Relaxed structures: IrWO5

In IrWO5, every Ir atom was replaced by V, Mo, Ru or Ta. Each began in the structure of IrWO5, and the atoms and the lattice relaxed within its symmetry.

VWO5 (Amm2), held on the lattice of IrWO5, spin-polarized, relaxed in PBEsol (Quantum ESPRESSO):
{"group": "Amm2", "cell": {"a": 3.764, "b": 3.918, "c": 12.339}, "sites": [["O", "2a", 0, 0, 0.0024], ["O", "2a", 0, 0, 0.3144], ["O", "2a", 0, 0, 0.6772], ["O", "2b", 0.5, 0, 0.1534], ["O", "2b", 0.5, 0, 0.8494], ["V", "2a", 0, 0, 0.8518], ["W", "2a", 0, 0, 0.1514]]}
